Relaxed structures from a DFT study of Hf on Ca's site in CaF2 (Fm-3m)

They can include metastable forms and reference structures, such as a clean host or a free molecule. Learned potentials proposed many of the starting structures, and made any amorphous part.

A periodic cell (Ca19F40Hf, charge +2), relaxed in r2SCAN:
60
Lattice="-2.7192 5.4383 8.1575 8.1575 5.4383 2.7192 -8.1575 5.4383 -2.7192" pbc="T T T"
F -6.926 6.662 -1.5
F -4.157 4.072 -1.34
F -4.152 6.806 -1.34
Hf 0.001 0.001 0.001
Ca -2.752 2.767 0.015
Ca 0.001 5.44 0
Ca -2.752 8.111 0.014
Ca -5.412 5.439 0.052
F 1.21 9.645 1.231
F -1.234 9.659 1.215
F -6.8 6.809 1.296
F 1.391 4.047 1.352
F -4.07 4.089 1.397
F -1.351 4.052 1.392
F -4.069 6.788 1.399
F -1.351 6.833 1.391
F 1.391 6.828 1.353
F -4.019 9.506 1.359
Ca 2.767 5.439 2.712
Ca -5.438 8.158 2.72
Ca -2.77 10.877 2.745
Ca 0.015 2.767 2.753
Ca -2.711 5.439 2.767
Ca 0.016 8.111 2.754
F 6.945 6.676 3.943
F -1.377 9.51 4.001
F 1.359 9.508 4.02
F -1.378 12.244 4.003
F 1.397 4.091 4.071
F -4.075 6.809 4.143
F 1.399 6.788 4.072
F 4.144 6.808 4.077
F -6.857 9.506 4.081
F -4.114 9.528 4.088
F -4.116 12.226 4.088
F -1.34 4.071 4.158
F -1.339 6.806 4.155
F -9.642 9.656 4.226
Ca 0.052 5.438 5.414
Ca -2.732 8.205 5.405
Ca 2.72 8.158 5.439
Ca -5.484 10.877 5.447
Ca -0.007 10.878 5.392
Ca -2.733 13.549 5.405
F 1.297 6.808 6.801
F -4.108 9.485 6.806
F -1.366 9.489 6.768
F 1.352 9.528 6.762
F 1.353 12.226 6.761
F -4.108 12.265 6.806
F -1.366 12.27 6.768
F -3.947 6.661 6.938
F -1.504 6.673 6.933
F 4.082 9.508 6.859
Ca 0.035 8.204 8.144
Ca 2.695 10.877 8.107
Ca 0.035 13.55 8.144
F 1.439 9.511 9.499
F 1.436 12.244 9.498
F 4.229 9.644 9.648

A periodic cell (Ca19F40Hf), relaxed in r2SCAN:
60
Lattice="-2.7192 5.4383 8.1575 8.1575 5.4383 2.7192 -8.1575 5.4383 -2.7192" pbc="T T T"
Hf -8.052 5.554 -2.601
F -4.159 4.062 -1.358
F -5.619 7.963 -0.17
Ca -2.829 8.115 -0.075
Ca -2.785 2.748 0.014
Ca -5.47 5.601 -0.013
F 1.256 9.61 1.244
F -1.202 9.681 1.189
F -4.11 4.083 1.338
F 1.266 4.231 1.284
F -1.357 6.85 1.342
F 1.385 6.862 1.347
F -1.38 4.037 1.374
F -4.001 6.732 1.44
F -3.97 9.528 1.372
F -6.902 6.709 1.501
Ca -5.444 8.119 2.618
Ca 0.174 2.701 2.711
Ca -2.696 5.394 2.735
Ca 2.728 5.363 2.704
Ca 0.009 8.136 2.708
Ca -2.741 10.891 2.718
F 6.87 6.71 3.959
F 1.353 6.795 4.045
F -4.102 9.487 4.041
F -1.401 9.484 4.005
F 1.333 9.505 4.007
F -4.131 12.21 4.043
F -1.396 12.225 4.013
F -1.341 4.054 4.148
F 1.347 4.159 4.149
F -4.079 6.784 4.131
F -1.353 6.795 4.105
F 4.089 6.793 4.072
F -6.869 9.47 4.057
F -9.697 9.675 4.227
Ca -0.002 5.447 5.435
Ca -2.744 8.152 5.404
Ca 2.674 8.161 5.405
Ca -5.47 10.812 5.376
Ca -2.77 13.56 5.398
Ca -0.043 10.824 5.452
F 4.079 9.492 6.731
F -6.689 12.135 6.689
F -4.074 12.13 6.745
F 1.284 6.791 6.77
F -4.137 9.408 6.767
F -1.41 9.468 6.767
F 1.326 9.482 6.775
F 1.357 12.205 6.82
F -1.367 12.277 6.768
F -3.932 6.594 6.936
F -1.478 6.707 6.886
Ca 2.719 10.825 8.116
Ca -2.767 10.888 8.122
Ca 0.031 13.553 8.153
Ca -0.043 8.136 8.323
F 3.953 9.341 9.387
F 1.364 9.592 9.451
F 1.427 12.243 9.51

A periodic cell (Ca19F40Hf, atomic moments summing to 1.5 μB), relaxed in r2SCAN:
60
Lattice="-2.7192 5.4383 8.1575 8.1575 5.4383 2.7192 -8.1575 5.4383 -2.7192" pbc="T T T"
F -4.092 4.077 -1.358
F -6.826 6.805 -1.387
F -4.091 6.801 -1.358
Hf -0.002 0.001 0
Ca -2.712 2.729 0.001
Ca -5.458 5.439 -0.019
Ca 0.001 5.439 0
Ca -2.712 8.151 0.001
F -6.795 6.804 1.35
F -1.332 9.508 1.334
F 1.332 9.512 1.332
F -4.083 4.083 1.363
F -1.361 4.085 1.369
F 1.369 4.084 1.364
F -4.083 6.796 1.363
F -1.361 6.794 1.369
F 1.369 6.795 1.364
F -4.066 9.514 1.361
Ca 0.003 2.727 2.714
Ca -2.721 5.439 2.727
Ca 2.725 5.44 2.725
Ca -5.438 8.16 2.722
Ca 0.003 8.152 2.714
Ca -2.697 10.878 2.703
F -1.355 4.076 4.092
F 1.362 4.083 4.085
F -4.078 6.803 4.09
F -1.355 6.802 4.092
F 1.361 6.796 4.085
F 4.092 6.803 4.081
F 6.826 6.809 4.052
F -9.544 9.512 4.109
F -6.81 9.513 4.079
F -4.078 9.52 4.075
F -1.359 9.515 4.067
F 1.363 9.513 4.069
F -4.078 12.234 4.075
F -1.358 12.24 4.067
Ca -2.717 8.165 5.444
Ca 2.72 8.156 5.441
Ca -5.442 10.877 5.433
Ca 0.005 10.877 5.433
Ca -2.717 13.589 5.444
Ca -0.019 5.439 5.458
F -4.05 6.809 6.823
F -1.387 6.804 6.827
F 1.347 6.803 6.798
F -4.085 9.523 6.794
F -1.355 9.523 6.79
F 1.364 9.52 6.797
F 4.079 9.513 6.81
F -4.086 12.232 6.795
F -1.356 12.232 6.79
F 1.364 12.235 6.797
Ca -0.007 8.165 8.156
Ca 2.738 10.877 8.176
Ca -0.007 13.59 8.156
F 1.372 9.514 9.516
F 4.107 9.508 9.542
F 1.372 12.241 9.516

A periodic cell (Ca19F40Hf, charge -2, atomic moments summing to 1.2 μB), relaxed in r2SCAN:
60
Lattice="-2.7192 5.4383 8.1575 8.1575 5.4383 2.7192 -8.1575 5.4383 -2.7192" pbc="T T T"
Hf -7.939 5.669 -2.485
F -4.1 4.066 -1.363
Ca -5.54 5.603 -0.103
F -5.602 7.977 -0.144
Ca -2.808 8.159 -0.055
Ca -2.749 2.725 0.004
F -1.294 9.59 1.25
F -4.102 4.052 1.344
F 1.275 4.239 1.302
F -1.352 6.829 1.311
F 1.366 6.816 1.343
F 1.301 9.429 1.293
F -1.391 4.075 1.353
F -3.99 6.736 1.428
F 4.095 6.807 1.376
F -4.002 9.545 1.394
F -6.875 6.716 1.55
Ca 0.165 2.602 2.632
Ca -5.45 8.12 2.593
Ca 2.695 5.346 2.706
Ca -2.708 5.391 2.703
Ca -0.009 8.177 2.688
Ca -2.689 10.886 2.715
F -1.38 6.788 4.027
F 1.319 6.797 4.04
F 6.674 6.761 4.023
F -6.81 9.462 4.045
F -4.095 9.491 4.045
F 1.338 9.489 4.049
F -4.104 12.225 4.046
F -1.376 4.068 4.108
F 1.319 4.151 4.146
F -4.093 6.787 4.103
F 4.019 6.775 4.074
F -1.407 9.472 4.06
F -9.615 9.577 4.15
F -1.402 12.218 4.089
Ca -0.025 5.428 5.45
Ca -2.75 8.129 5.445
Ca 2.673 8.159 5.404
Ca -5.472 10.839 5.379
Ca -0.024 10.823 5.446
Ca -2.734 13.595 5.429
F -1.435 6.742 6.682
F 1.339 6.781 6.742
F 4.073 9.505 6.744
F -6.613 12.179 6.714
F -4.021 12.153 6.74
F -4.132 9.463 6.75
F -1.395 9.499 6.764
F 1.349 9.499 6.77
F -1.345 12.251 6.795
F -4.023 6.684 6.87
F 1.36 12.216 6.856
Ca -2.754 10.858 8.124
Ca 2.72 10.841 8.154
Ca 0.012 13.608 8.162
Ca -0.1 8.054 8.326
F 3.978 9.377 9.405
F 1.367 9.603 9.462

A periodic cell (Ca19F40Hf, charge -4, atomic moments summing to 1 μB), relaxed in r2SCAN:
60
Lattice="-2.7192 5.4383 8.1575 8.1575 5.4383 2.7192 -8.1575 5.4383 -2.7192" pbc="T T T"
F -6.699 6.68 -1.472
F -4.103 4.133 -1.306
Hf -0.275 0.26 0.003
Ca -2.562 2.546 0.002
Ca -5.466 5.402 -0.027
Ca -2.681 8.144 -0.013
F -4.167 4.131 1.339
F -1.259 4.203 1.29
F -6.767 6.764 1.31
F -4.072 6.771 1.268
F -4.048 9.426 1.332
F -1.254 9.434 1.273
F 1.422 3.987 1.356
F 1.316 6.712 1.42
F 3.9 6.689 1.421
F -1.377 6.789 1.4
F 1.435 9.379 1.38
Ca -0.181 2.557 2.575
Ca -2.595 11.033 2.608
Ca -2.69 5.254 2.696
Ca 2.705 5.321 2.743
Ca 0.001 8.139 2.73
Ca -5.386 8.113 2.777
F -3.981 6.687 3.866
F -6.793 9.532 4.023
F -1.322 9.485 4.04
F -3.985 9.561 3.95
F 1.4 4.023 4.108
F -1.264 4.11 4.121
F 3.899 6.662 4.064
F -1.348 6.777 4.111
F 1.322 6.762 4.098
F -9.41 9.395 4.068
F 1.391 9.442 4.098
F -4.118 12.169 4.229
F -1.276 12.161 4.282
F 5.549 8.016 5.326
Ca 0.003 5.413 5.446
Ca -5.382 10.701 5.445
Ca 0.044 10.771 5.425
Ca -2.664 13.589 5.403
F -5.299 8.007 5.539
Ca -2.894 8.031 5.526
Ca 2.887 8.114 5.475
F 1.337 12.134 6.694
F -6.726 12.211 6.749
F 1.412 6.745 6.782
F -1.296 9.447 6.773
F 1.391 9.424 6.768
F -3.952 9.662 6.824
F -4.007 12.253 6.845
F -1.278 6.671 6.874
F 4.046 9.531 6.929
F -1.282 12.17 6.881
Ca 0.05 8.109 8.122
Ca -2.638 10.863 8.16
Ca 0.146 13.567 8.173
Ca 2.853 11.062 8.313
F 1.406 9.454 9.478
F 4.215 9.457 9.608

A periodic cell (Ca19F40Hf, charge -3, atomic moments summing to 1.6 μB), relaxed in r2SCAN:
60
Lattice="-2.7192 5.4383 8.1575 8.1575 5.4383 2.7192 -8.1575 5.4383 -2.7192" pbc="T T T"
F -6.717 6.683 -1.454
F -4.1 4.12 -1.313
Hf -0.2 0.198 -0.002
Ca -2.641 2.615 0
Ca -5.452 5.404 -0.017
Ca -2.682 8.149 -0.011
F -4.14 4.107 1.331
F -1.256 4.235 1.288
F -6.766 6.76 1.308
F -4.06 6.763 1.289
F -4.048 9.432 1.344
F -1.254 9.466 1.285
F 1.41 3.99 1.354
F 1.312 6.74 1.408
F 3.883 6.677 1.417
F -1.373 6.819 1.395
F 1.401 9.424 1.373
Ca -0.164 2.587 2.578
Ca -2.635 11.007 2.61
Ca -2.683 5.291 2.699
Ca 2.692 5.326 2.742
Ca -0.005 8.14 2.743
Ca -5.388 8.1 2.768
F -3.986 6.68 3.903
F -6.78 9.506 4.047
F -4.001 9.545 3.97
F 1.378 4 4.093
F -1.278 4.087 4.11
F 3.876 6.662 4.056
F -1.358 6.768 4.119
F 1.303 6.752 4.099
F -9.444 9.428 4.092
F 1.389 9.444 4.104
F -1.346 9.474 4.054
F -1.264 12.135 4.238
F -4.097 12.17 4.185
F 5.667 7.904 5.168
Ca 0.003 5.391 5.447
Ca -5.38 10.74 5.447
Ca 0.052 10.787 5.43
Ca -2.654 13.572 5.39
Ca -2.872 8.068 5.517
Ca 2.855 8.113 5.464
F -5.194 7.909 5.701
F 1.347 12.152 6.723
F 1.406 6.749 6.787
F -1.288 9.45 6.775
F 1.415 9.454 6.801
F -3.944 9.691 6.82
F -6.74 12.209 6.765
F -4.018 12.277 6.824
F -1.29 6.676 6.865
F 4.075 9.505 6.894
F -1.29 12.19 6.853
Ca 0.046 8.11 8.132
Ca -2.646 10.881 8.153
Ca 0.113 13.566 8.185
Ca 2.824 11.03 8.296
F 1.406 9.456 9.488
F 4.215 9.47 9.59

A periodic cell (Ca19F40Hf, charge -1, atomic moments summing to 0.6 μB), relaxed in r2SCAN:
60
Lattice="-2.7192 5.4383 8.1575 8.1575 5.4383 2.7192 -8.1575 5.4383 -2.7192" pbc="T T T"
Hf -7.983 5.595 -2.528
F -4.138 4.07 -1.362
F -5.631 7.953 -0.168
Ca -5.516 5.605 -0.067
Ca -2.808 8.141 -0.051
Ca -2.779 2.735 0.008
F -1.258 9.618 1.238
F -4.12 4.071 1.342
F 1.26 4.213 1.284
F -1.364 6.834 1.331
F 1.27 9.472 1.269
F -1.389 4.059 1.361
F -4.008 6.733 1.43
F 1.372 6.817 1.35
F -4 9.534 1.381
F -6.892 6.714 1.536
Ca -5.452 8.121 2.613
Ca 0.157 2.644 2.681
Ca 2.697 5.345 2.705
Ca -2.712 5.392 2.717
Ca -0.008 8.15 2.702
Ca -2.709 10.889 2.705
F 6.751 6.77 3.989
F -4.098 9.492 4.039
F -1.4 9.48 4.038
F 1.335 9.499 4.033
F -4.11 12.224 4.045
F -1.361 4.052 4.117
F 1.316 4.147 4.147
F -4.094 6.786 4.116
F -1.375 6.782 4.064
F 1.33 6.793 4.053
F 4.044 6.782 4.072
F -6.836 9.464 4.055
F -1.394 12.223 4.054
F -9.641 9.611 4.187
Ca -2.75 8.14 5.417
Ca 2.673 8.157 5.411
Ca -5.461 10.827 5.378
Ca -2.747 13.582 5.424
Ca -0.029 5.436 5.455
Ca -0.035 10.82 5.462
F -6.639 12.163 6.707
F -4.048 12.156 6.745
F -1.463 6.76 6.767
F 1.311 6.784 6.766
F -4.135 9.435 6.763
F -1.408 9.483 6.774
F 1.332 9.478 6.793
F 4.071 9.501 6.754
F 1.359 12.204 6.846
F -1.358 12.261 6.783
F -3.963 6.654 6.924
Ca -2.764 10.879 8.126
Ca 2.728 10.84 8.155
Ca 0.012 13.577 8.158
Ca -0.064 8.083 8.322
F 3.993 9.387 9.432
F 1.368 9.587 9.461
F 1.395 12.24 9.525

A periodic cell (Ca19F40Hf, charge -1, atomic moments summing to 1.7 μB), relaxed in r2SCAN:
60
Lattice="-2.7192 5.4383 8.1575 8.1575 5.4383 2.7192 -8.1575 5.4383 -2.7192" pbc="T T T"
Hf -8.015 5.596 -2.567
F -4.107 4.062 -1.364
F -5.815 7.777 -0.359
Ca -2.749 2.721 0.006
Ca -5.487 5.537 -0.043
Ca -2.757 8.154 -0.043
F -4.113 4.07 1.347
F 1.274 4.245 1.292
F -1.371 6.825 1.334
F 1.359 6.835 1.349
F 1.317 9.478 1.321
F -1.286 9.601 1.269
F -1.392 4.07 1.358
F -4.033 6.759 1.401
F 4.097 6.794 1.379
F -4.038 9.512 1.368
F -6.887 6.715 1.542
Ca 0.096 2.661 2.674
Ca -2.721 5.407 2.712
Ca 2.694 5.381 2.702
Ca -5.46 8.112 2.653
Ca -0.013 8.161 2.698
Ca -2.721 10.874 2.709
F -1.376 6.783 4.046
F 6.716 6.769 4.042
F -4.095 9.482 4.046
F -1.357 4.053 4.093
F 1.338 4.11 4.117
F -4.093 6.78 4.103
F 1.328 6.788 4.053
F 4.035 6.782 4.079
F -6.824 9.47 4.052
F -1.4 9.481 4.053
F 1.334 9.493 4.06
F -4.1 12.227 4.057
F -1.394 12.219 4.07
F -9.601 9.593 4.162
Ca -0.018 5.424 5.433
Ca -2.745 8.129 5.436
Ca 2.68 8.151 5.423
Ca -5.447 10.836 5.383
Ca -2.729 13.603 5.436
Ca -0.037 10.823 5.47
F -1.411 6.755 6.721
F -6.622 12.168 6.719
F 1.325 6.777 6.765
F -4.122 9.472 6.766
F -1.402 9.485 6.779
F 1.335 9.48 6.807
F 4.069 9.503 6.773
F -4.038 12.204 6.754
F -1.352 12.256 6.786
F -4.011 6.706 6.881
F 1.359 12.208 6.864
Ca -2.759 10.887 8.126
Ca 2.725 10.845 8.173
Ca -0.002 13.591 8.162
Ca -0.063 8.096 8.267
F 4.062 9.476 9.491
F 1.371 9.552 9.49

A periodic cell (Ca19F40Hf, charge +1, atomic moments summing to 0.8 μB), relaxed in r2SCAN:
60
Lattice="-2.7192 5.4383 8.1575 8.1575 5.4383 2.7192 -8.1575 5.4383 -2.7192" pbc="T T T"
F -6.852 6.698 -1.44
F -4.11 4.074 -1.347
F -4.109 6.805 -1.347
Hf 0.001 0.001 0.001
Ca -2.728 2.731 0.009
Ca -5.416 5.439 0.027
Ca 0.001 5.439 0.001
Ca -2.728 8.147 0.008
F -6.796 6.803 1.323
F -1.303 9.62 1.282
F 1.302 9.616 1.284
F -4.068 4.082 1.381
F -1.354 4.06 1.378
F 1.375 4.057 1.354
F -4.068 6.796 1.382
F -1.354 6.821 1.378
F 1.375 6.82 1.354
F -4.049 9.513 1.363
Ca 0.006 2.727 2.724
Ca -2.714 5.439 2.747
Ca 2.742 5.439 2.716
Ca -5.437 8.159 2.72
Ca 0.007 8.152 2.724
Ca -2.747 10.878 2.742
F 6.859 6.701 4.005
F -1.371 9.51 4.042
F 1.363 9.514 4.044
F -1.371 12.244 4.044
F -1.347 4.072 4.116
F 1.377 4.08 4.067
F -4.079 6.803 4.117
F -1.345 6.806 4.115
F 1.378 6.799 4.067
F 4.11 6.803 4.082
F -6.826 9.513 4.076
F -4.094 9.518 4.092
F -4.095 12.237 4.092
F -9.572 9.62 4.158
Ca 0.03 5.439 5.417
Ca -2.723 8.165 5.435
Ca 2.72 8.158 5.439
Ca -5.459 10.877 5.443
Ca -0.003 10.878 5.412
Ca -2.725 13.589 5.435
F 1.33 6.803 6.796
F -4.092 9.494 6.805
F -1.363 9.498 6.781
F 1.35 9.52 6.777
F 4.078 9.514 6.835
F 1.351 12.234 6.777
F -4.092 12.258 6.805
F -1.363 12.259 6.781
F -4.023 6.697 6.88
F -1.419 6.7 6.872
Ca 2.699 10.877 8.132
Ca 0.011 8.169 8.15
Ca 0.011 13.585 8.151
F 1.392 9.512 9.506
F 1.392 12.243 9.505
F 4.138 9.615 9.594

A periodic cell (Ca19F40Hf, charge -1, atomic moments summing to 0.7 μB), relaxed in r2SCAN:
60
Lattice="-2.7192 5.4383 8.1575 8.1575 5.4383 2.7192 -8.1575 5.4383 -2.7192" pbc="T T T"
F -7.037 6.729 -1.558
F -4.185 6.851 -1.357
Ca -2.743 2.735 -0.014
Ca -5.454 5.493 0.001
Ca -0.059 5.541 0.001
Ca -2.668 8.252 0.023
F -0.222 8.48 0.171
Hf -0.278 10.61 0.215
F -4.113 4.101 1.329
F -6.832 6.85 1.295
F 1.453 9.656 1.348
F -1.404 4.098 1.352
F 1.316 4.074 1.367
F -1.479 6.738 1.392
F -4.133 6.828 1.394
F 1.387 6.781 1.373
F -4.187 9.516 1.367
Ca -0.077 8.242 2.603
Ca -0.063 2.738 2.693
Ca -2.785 5.453 2.733
Ca 2.701 5.455 2.719
Ca -5.498 8.198 2.715
Ca -2.706 10.864 2.661
F -1.424 6.823 4.012
F 1.319 6.84 4.048
F 6.777 6.852 4.04
F -1.421 4.091 4.086
F 1.285 4.114 4.062
F -4.156 6.84 4.142
F 4.044 6.829 4.054
F -6.88 9.542 4.059
F -4.139 9.54 4.076
F -1.423 9.508 4.134
F 1.333 9.55 4.052
F -9.597 9.725 4.078
F -4.107 12.279 4.059
F -1.406 12.277 4.063
Ca -0.052 5.517 5.4
Ca 2.674 8.171 5.408
Ca -5.487 10.901 5.412
Ca -0.057 10.894 5.384
Ca -2.746 8.177 5.455
Ca -2.779 13.634 5.466
F -1.252 6.986 6.64
F -4.184 12.224 6.741
F -1.383 12.29 6.737
F 1.371 6.819 6.793
F -6.804 9.548 6.784
F -4.119 9.512 6.791
F 1.295 9.541 6.768
F 3.998 9.548 6.754
F -1.42 9.634 6.831
F 1.285 12.271 6.753
F -3.944 6.718 6.974
Ca -0.067 8.181 8.131
Ca 2.628 10.918 8.124
Ca -0.115 13.659 8.127
F 4.016 9.648 9.361
F 1.311 9.55 9.489
F 1.356 12.304 9.467

A periodic cell (Ca19F40Hf, charge -1, atomic moments summing to 1.6 μB), relaxed in r2SCAN:
60
Lattice="-2.7192 5.4383 8.1575 8.1575 5.4383 2.7192 -8.1575 5.4383 -2.7192" pbc="T T T"
F -7.013 6.771 -1.531
F -4.176 6.844 -1.354
Ca -2.743 2.735 -0.009
Ca -5.454 5.48 0.001
Ca -2.692 8.216 0.108
Hf -0.174 10.719 0.105
F -0.403 8.634 0.337
F -4.111 4.098 1.329
F -1.424 6.59 1.347
F 1.36 6.821 1.335
F -6.826 6.854 1.302
F -4.245 9.584 1.293
F 1.469 9.688 1.301
F -1.404 4.032 1.359
F 1.316 4.081 1.359
F -4.158 6.802 1.373
Ca -0.164 8.21 2.623
Ca -0.065 2.741 2.708
Ca -2.783 5.466 2.732
Ca 2.659 5.488 2.687
Ca -5.442 8.217 2.704
Ca -2.722 10.791 2.66
F 1.296 6.833 4.043
F 4.046 6.826 4.037
F 6.784 6.807 4.035
F 1.328 9.55 4.028
F -4.114 12.255 4.036
F -1.425 4.09 4.098
F 1.272 4.112 4.068
F -1.406 6.79 4.07
F -6.874 9.553 4.06
F -4.159 9.562 4.106
F -9.62 9.671 4.108
F -1.407 12.269 4.051
F -4.155 6.822 4.152
F -1.355 9.578 4.174
Ca -0.055 5.496 5.421
Ca -2.727 8.19 5.409
Ca 2.672 8.163 5.383
Ca -5.485 10.924 5.429
Ca -0.024 10.927 5.402
Ca -2.793 13.615 5.426
F -1.338 6.9 6.731
F 3.997 9.53 6.737
F 1.342 6.832 6.787
F -6.792 9.545 6.785
F -4.104 9.518 6.786
F 1.308 9.549 6.755
F -1.385 9.598 6.819
F -4.159 12.254 6.752
F -1.386 12.302 6.75
F 1.312 12.295 6.756
F -3.956 6.769 6.952
Ca -0.048 8.185 8.135
Ca -2.759 10.925 8.131
Ca 2.634 10.903 8.12
Ca -0.075 13.655 8.138
F 4.065 9.683 9.34
F 1.325 9.55 9.488
F 1.355 12.292 9.464

A periodic cell (Ca19F40Hf, atomic moments summing to 1.2 μB), relaxed in r2SCAN:
60
Lattice="-2.7192 5.4383 8.1575 8.1575 5.4383 2.7192 -8.1575 5.4383 -2.7192" pbc="T T T"
F -7.045 6.742 -1.57
F -4.186 6.844 -1.365
Ca -2.745 2.747 -0.016
Ca -5.448 5.479 0.004
Ca -0.054 5.503 -0.007
Ca -2.72 8.181 -0.041
Hf -0.243 10.688 0.183
F -0.447 8.614 0.382
F -4.118 4.1 1.333
F 1.321 4.076 1.341
F -6.831 6.843 1.282
F 1.454 9.657 1.336
F -1.402 4.079 1.366
F -1.482 6.707 1.398
F -4.128 6.829 1.381
F 1.384 6.79 1.353
F -4.058 9.511 1.363
Ca -0.014 8.173 2.643
Ca -0.042 2.757 2.705
Ca -2.784 5.443 2.743
Ca 2.717 5.446 2.703
Ca -5.48 8.196 2.709
Ca -2.756 10.935 2.697
F -1.402 6.825 4.03
F 1.321 6.824 4.046
F -1.427 9.513 3.999
F 1.316 9.541 4.047
F -1.395 4.095 4.113
F 1.345 4.117 4.058
F -4.141 6.842 4.137
F 4.036 6.829 4.051
F 6.767 6.845 4.061
F -6.893 9.538 4.051
F -4.14 9.56 4.064
F -4.109 12.278 4.058
F -1.409 12.281 4.064
F -9.674 9.719 4.168
Ca -0.052 5.498 5.423
Ca -2.74 8.184 5.431
Ca 2.668 8.179 5.409
Ca -5.498 10.892 5.412
Ca -0.055 10.909 5.376
Ca -2.78 13.642 5.447
F -1.316 6.923 6.69
F -4.166 12.234 6.743
F 1.291 12.269 6.736
F 1.353 6.822 6.784
F -6.801 9.543 6.785
F -4.111 9.515 6.787
F 1.29 9.546 6.758
F 4.006 9.534 6.753
F -1.414 9.62 6.763
F -1.402 12.319 6.762
F -3.925 6.742 6.989
Ca -0.066 8.184 8.11
Ca 2.633 10.91 8.1
Ca -0.064 13.645 8.135
F 4.025 9.663 9.366
F 1.319 9.537 9.484
F 1.375 12.285 9.467

A periodic cell (Ca38F78Hf, charge +2), relaxed in r2SCAN:
117
Lattice="-8.1575 5.4383 8.1575 -8.1575 -8.1575 5.4383 8.1575 5.4383 8.1575" pbc="T T T"
Hf 0 0 0
F -1.229 -1.213 1.224
Ca -2.763 0 2.764
F -1.364 -1.359 4.02
F -1.364 1.373 4.008
F 1.365 1.373 4.004
F -4.072 -4.072 4.081
F -4.081 -1.362 4.082
F -4.084 1.356 4.085
Ca -5.395 -5.392 5.438
Ca -5.446 -0.017 5.438
Ca 0.002 0.002 5.422
Ca -2.721 2.726 5.432
Ca 2.722 2.723 5.432
Ca -2.715 -2.718 5.456
F -6.932 -6.936 6.657
F -6.793 -4.135 6.797
F -4.079 -4.075 6.801
F -6.811 -1.36 6.798
F -4.079 -1.358 6.796
F -1.348 -1.359 6.796
F -6.793 1.416 6.796
F -4.079 1.357 6.795
F -1.359 1.361 6.758
F 1.358 1.361 6.76
F -4.145 4.072 6.79
F -1.382 4.089 6.793
F 1.385 4.09 6.791
F 4.147 4.074 6.791
F -6.93 4.215 6.942
Ca -2.714 -0.001 8.139
Ca 0 2.733 8.13
Ca -8.158 -5.382 8.201
Ca -5.444 -2.702 8.154
Ca -8.157 0.017 8.161
Ca -5.396 2.674 8.158
Ca -2.738 5.438 8.156
Ca 2.738 5.439 8.159
F -6.941 4.215 9.388
F -9.513 -4.058 9.519
F -6.8 -4.057 9.521
F -4.085 -4.075 9.51
F -4.08 -1.357 9.514
F -9.516 -1.32 9.52
F -6.797 -1.322 9.517
F -9.521 1.433 9.53
F -6.794 1.431 9.531
F -4.072 1.354 9.512
F -1.359 1.363 9.496
F 1.358 1.362 9.494
F -4.147 4.073 9.523
F -1.384 4.074 9.505
F 1.38 4.073 9.506
F 4.145 4.072 9.521
F -1.364 -1.358 9.571
Ca -2.762 -2.719 10.83
Ca 0 0.045 10.82
Ca -8.158 -2.692 10.89
Ca -10.877 0.005 10.883
Ca -5.438 0.006 10.882
Ca -8.157 2.674 10.933
Ca -2.72 2.713 10.871
Ca 2.72 2.715 10.871
Ca -5.395 5.437 10.922
Ca 0.001 5.411 10.863
F -12.305 -1.353 12.232
F -9.539 -1.354 12.247
F -6.775 -1.355 12.248
F -4.012 -1.353 12.229
F -1.363 1.286 12.222
F 1.364 1.288 12.223
F -4.085 1.365 12.241
F -1.36 4.041 12.235
F 1.358 4.04 12.233
F -6.793 4.077 12.183
F -4.077 4.075 12.238
F -4.072 6.793 12.243
F -1.358 6.776 12.232
F 1.356 6.778 12.233
F -9.515 1.357 12.259
F -6.799 1.357 12.257
F -1.228 -1.504 12.371
Ca -8.158 -0.014 13.623
Ca -2.762 0.046 13.595
Ca -5.443 2.72 13.614
Ca 0 2.703 13.592
Ca -2.713 5.421 13.599
Ca 0 8.102 13.553
F -1.216 -1.487 14.816
F -12.302 -1.354 14.962
F -9.541 -1.37 14.962
F -6.774 -1.37 14.959
F -4.01 -1.353 14.963
F -1.364 1.305 14.958
F -9.515 1.358 14.992
F -6.799 1.358 14.996
F -4.079 1.363 14.959
F -6.81 4.078 14.957
F -4.079 4.077 14.957
F -1.346 4.079 14.955
F -4.079 6.795 14.952
F -1.365 6.853 14.956
F -1.215 9.648 15.092
Ca -10.879 -0.004 16.32
Ca -5.436 -0.007 16.321
Ca -8.16 2.717 16.331
Ca -2.711 2.737 16.315
Ca -5.443 5.437 16.297
Ca -2.762 8.112 16.315
F -9.522 1.346 17.747
F -6.793 1.346 17.746
F -4.074 1.364 17.668
F -6.793 4.078 17.732
F -4.077 4.081 17.671
F -4.085 6.792 17.672
Ca -5.394 2.719 18.989
F -6.94 3.941 20.525
